Relaxed structures: Nb3Ge

The amount of Rh in Nb3Ge was varied, by putting it in place of one Ge atom in cells of 32 and 16 atoms. In each cell the atoms and the lattice relaxed.

Nb3Ge (Pm-3n), relaxed in vdW-DF2 (VASP):
{"group": "Pm-3n", "cell": {"a": 5.275}, "sites": [["Ge", "2a", 0, 0, 0], ["Nb", "6c", 0, 0.5, 0.25]]}

Nb3Ge (Pm-3n), relaxed in r2SCAN+D3(BJ)-ATM (our DFT code):
{"group": "Pm-3n", "cell": {"a": 5.129}, "sites": [["Ge", "2a", 0, 0, 0], ["Nb", "6c", 0, 0.5, 0.25]]}

Nb3Ge (Pm-3n), relaxed in HSE12s (our DFT code):
{"group": "Pm-3n", "cell": {"a": 5.126}, "sites": [["Ge", "2a", 0, 0, 0], ["Nb", "6c", 0, 0.5, 0.25]]}

Rh substituting for Ge in Nb3Ge (Pm-3n), 12.5% Rh, relaxed in r2SCAN (our DFT code):
{"group": "Im-3", "cell": {"a": 10.291}, "sites": [["Ge", "6b", 0, 0, 0.5], ["Ge", "8c", 0.25, 0.25, 0.25], ["Nb", "24g", 0, 0.2469, 0.3737], ["Nb", "24g", 0, 0.2524, 0.1233], ["Rh", "2a", 0, 0, 0]]}

Rh substituting for Ge in Nb3Ge (Pm-3n), 12.5% Rh, relaxed in PBEsol (our DFT code):
{"group": "Im-3", "cell": {"a": 10.208}, "sites": [["Ge", "6b", 0, 0, 0.5], ["Ge", "8c", 0.25, 0.25, 0.25], ["Nb", "24g", 0, 0.2473, 0.3737], ["Nb", "24g", 0, 0.2516, 0.1239], ["Rh", "2a", 0, 0, 0]]}

Rh substituting for Ge in Nb3Ge (Pm-3n), 12.5% Rh, relaxed in vdW-DF2 (VASP):
{"group": "Im-3", "cell": {"a": 10.543}, "sites": [["Ge", "6b", 0, 0, 0.5], ["Ge", "8c", 0.25, 0.25, 0.25], ["Nb", "24g", 0, 0.2463, 0.3739], ["Nb", "24g", 0, 0.2524, 0.1237], ["Rh", "2a", 0, 0, 0]]}

Rh substituting for Ge in Nb3Ge (Pm-3n), 12.5% Rh, relaxed in r2SCAN+D3(BJ)-ATM (our DFT code):
{"group": "Im-3", "cell": {"a": 10.256}, "sites": [["Ge", "6b", 0, 0, 0.5], ["Ge", "8c", 0.25, 0.25, 0.25], ["Nb", "24g", 0, 0.2468, 0.3738], ["Nb", "24g", 0, 0.2525, 0.1233], ["Rh", "2a", 0, 0, 0]]}

Rh substituting for Ge in Nb3Ge (Pm-3n), 12.5% Rh, relaxed in HSE06 (our DFT code):
{"group": "Im-3", "cell": {"a": 10.254}, "sites": [["Ge", "6b", 0, 0, 0.5], ["Ge", "8c", 0.25, 0.25, 0.25], ["Nb", "24g", 0, 0.2459, 0.3735], ["Nb", "24g", 0, 0.2535, 0.1226], ["Rh", "2a", 0, 0, 0]]}

Rh substituting for Ge in Nb3Ge (Pm-3n), 12.5% Rh, relaxed in HSE12s (our DFT code):
{"group": "Im-3", "cell": {"a": 10.247}, "sites": [["Ge", "6b", 0, 0, 0.5], ["Ge", "8c", 0.25, 0.25, 0.25], ["Nb", "24g", 0, 0.2461, 0.3734], ["Nb", "24g", 0, 0.2535, 0.1226], ["Rh", "2a", 0, 0, 0]]}

Rh substituting for Ge in Nb3Ge (Pm-3n), 25% Rh, relaxed in r2SCAN (our DFT code):
{"group": "Fm-3", "cell": {"a": 10.288}, "sites": [["Ge", "4b", 0, 0, 0.5], ["Ge", "8c", 0.25, 0.25, 0.25], ["Nb", "48h", 0, 0.2464, 0.3748], ["Rh", "4a", 0, 0, 0]]}

Rh substituting for Ge in Nb3Ge (Pm-3n), 25% Rh, relaxed in PBEsol (our DFT code):
{"group": "Fm-3", "cell": {"a": 10.207}, "sites": [["Ge", "4b", 0, 0, 0.5], ["Ge", "8c", 0.25, 0.25, 0.25], ["Nb", "48h", 0, 0.2471, 0.3747], ["Rh", "4a", 0, 0, 0]]}

Rh substituting for Ge in Nb3Ge (Pm-3n), 25% Rh, relaxed in vdW-DF2 (VASP):
{"group": "Fm-3", "cell": {"a": 10.541}, "sites": [["Ge", "4b", 0, 0, 0.5], ["Ge", "8c", 0.25, 0.25, 0.25], ["Nb", "48h", 0, 0.2464, 0.3747], ["Rh", "4a", 0, 0, 0]]}

Rh substituting for Ge in Nb3Ge (Pm-3n), 25% Rh, relaxed in LDA (GPAW):
{"group": "Fm-3", "cell": {"a": 10.117}, "sites": [["Ge", "4b", 0, 0, 0.5], ["Ge", "8c", 0.25, 0.25, 0.25], ["Nb", "48h", 0, 0.2472, 0.3745], ["Rh", "4a", 0, 0, 0]]}

Rh substituting for Ge in Nb3Ge (Pm-3n), 25% Rh, relaxed in r2SCAN+D3(BJ)-ATM (our DFT code):
{"group": "Fm-3", "cell": {"a": 10.255}, "sites": [["Ge", "4b", 0, 0, 0.5], ["Ge", "8c", 0.25, 0.25, 0.25], ["Nb", "48h", 0, 0.2464, 0.3749], ["Rh", "4a", 0, 0, 0]]}

Rh substituting for Ge in Nb3Ge (Pm-3n), 25% Rh, relaxed in HSE06 (our DFT code):
{"group": "Fm-3", "cell": {"a": 10.25}, "sites": [["Ge", "4b", 0, 0, 0.5], ["Ge", "8c", 0.25, 0.25, 0.25], ["Nb", "48h", 0, 0.2456, 0.3749], ["Rh", "4a", 0, 0, 0]]}

Rh substituting for Ge in Nb3Ge (Pm-3n), 25% Rh, relaxed in HSE12s (our DFT code):
{"group": "Fm-3", "cell": {"a": 10.242}, "sites": [["Ge", "4b", 0, 0, 0.5], ["Ge", "8c", 0.25, 0.25, 0.25], ["Nb", "48h", 0, 0.2456, 0.375], ["Rh", "4a", 0, 0, 0]]}
